Crystal record: Zn2Al3 (Immm)

The starting structure is that of Al (Fm-3m), with 2/5 of the Al replaced by Zn in one ordered arrangement.

Method
PBEsol: plane-wave DFT (VASP), gave the structure
PET-MAD-S 1.6: machine-learned potential, relaxed for itself

Computing times, on virtual CPUs of a shared server
Method | k-points | One run
PBEsol (VASP) | 12×12×12 | 2.5 min on 1 CPU
PET-MAD-S 1.6 | n/a | under 1 s on 1 CPU
One run is the wall time to compute the 5-atom cell from scratch, at fixed geometry with those k-points, plus any analysis of its bands, orbitals and charges, which differs between methods.

The density of states is a broadened average over interpolated bands, and can be 20% or more from the value at the Fermi level itself.

Structure
The crystal is orthorhombic (Immm). Its primitive cell in fractional coordinates:
a, b, c = 2.818, 3.91, 7.45 Å; α, β, γ = 105.22°, 100.9°, 90°
Al 0.3017 0.3017 0.6033
Al 0.6983 0.6983 0.3967
Al 0.5 0.5 0
Zn 0.0994 0.0994 0.1987
Zn 0.9006 0.9006 0.8013

Properties
Formation energy (eV/atom): PBEsol gives 0.028, PET-MAD-S 1.6 gives 0.038
Volume per atom (Å³): PBEsol gives 15.53, PET-MAD-S 1.6 gives 15.56
Bulk modulus (GPa): PET-MAD-S 1.6 gives 67
Density of states at E_F (states/eV per atom): PBEsol gives 0.35

It has no band gap in PBEsol.

Stability
At 0 K, PET-MAD-S 1.6 finds no imaginary vibration in a supercell of 40 atoms. In PBEsol it is unstable against its elements.